Monoclinic Li2CaGeSO3 from first principles

Li2CaGeSO3 was modelled from Li2CaGeO4 (I-42m) by replacing 25% of the O by S in an ordered pattern.

Method
VASP relaxed the cell in PBEsol, with PBE PAW potentials (Li_sv, O, S, Ca_sv, Ge_d), a 520 eV cutoff, Gaussian smearing of 0.02 eV. That geometry also served for the hybrid HSE06@PBE (GPAW). A copy was also relaxed with the machine-learned potential MACE-MPA-0.

Computing times, on virtual CPUs of a shared server
Method | k-points | One run
PBEsol (VASP) | 7×7×7 | not given
HSE06@PBE (GPAW) | 4×4×4 | 5.2 min on 2 CPUs
MACE-MPA-0 | n/a | under 1 s on 1 CPU
One run is the wall time to compute the 8-atom cell from scratch, at fixed geometry with those k-points, plus any analysis of its bands, orbitals and charges, which differs between methods.

The formation energy's elemental references include the S8 molecule.

Structure
{"space_group": "Cm (No. 8)", "abc_angstrom": [6.908, 7.114, 5.212], "angles": [90, 127.56, 90], "sites": [["Li", "4b", 0.0532, 0.2098, 0.5229], ["S", "2a", 0.33, 0, 0.4091], ["O", "2a", 0.9102, 0, 0.5757], ["O", "4b", 0.3251, 0.2949, 0.9789], ["Ca", "2a", 0.5477, 0, 0.0642], ["Ge", "2a", 0.9554, 0, 0.9474]]}

Properties
Property | Method and value
Band gap (eV) | PBEsol gives 3.48, HSE06@PBE gives 5.01
Formation energy (eV/atom) | PBEsol gives −2.026, MACE-MPA-0 gives −2.062
Volume per atom (Å³) | PBEsol gives 12.69, MACE-MPA-0 gives 13.33
Bulk modulus (GPa) | MACE-MPA-0 gives 69

In PBEsol the gap is indirect; the valence edge is mainly O p and S p.

Stability
At 0 K, MACE-MPA-0 finds no imaginary vibration in a supercell of 64 atoms. Its PBEsol energy of mixing from Li2CaGeO4 and Li2CaGeS4 in the I-42m structure is +47 meV/atom.